Relaxed structures: GeSiC2

Hydrostatic pressure was applied to GeSiC2. The atoms and the lattice relaxed at each pressure.

GeSiC2 (R3m), unstable to distortion according to a learned potential, relaxed in PBE+D3(BJ) (GPAW) (doubtful):
{"group": "R3m", "cell": {"a": 3.173, "c": 20.686}, "sites": [["C", "3a", 0, 0, 0.0716], ["C", "3a", 0, 0, 0.2568], ["Ge", "3a", 0, 0, 0.7446], ["Si", "3a", 0, 0, 0.9269]]}

GeSiC2 (R3m), at 1.5 GPa, relaxed in PBE+D3(BJ) (GPAW):
{"group": "R3m", "cell": {"a": 3.148, "c": 16.426}, "sites": [["C", "3a", 0, 0, 0.7556], ["C", "3a", 0, 0, 0.9444], ["Ge", "3a", 0, 0, 0.2367], ["Si", "3a", 0, 0, 0.0633]]}

GeSiC2 (R3m), at 3 GPa, relaxed in PBE+D3(BJ) (GPAW):
{"group": "R3m", "cell": {"a": 3.14, "c": 16.33}, "sites": [["C", "3a", 0, 0, 0.0557], ["C", "3a", 0, 0, 0.2438], ["Ge", "3a", 0, 0, 0.7638], ["Si", "3a", 0, 0, 0.9367]]}

GeSiC2 (R3m), at 4.5 GPa, relaxed in PBE+D3(BJ) (GPAW):
{"group": "R3m", "cell": {"a": 3.131, "c": 16.241}, "sites": [["C", "3a", 0, 0, 0.0558], ["C", "3a", 0, 0, 0.2432], ["Ge", "3a", 0, 0, 0.7643], ["Si", "3a", 0, 0, 0.9366]]}
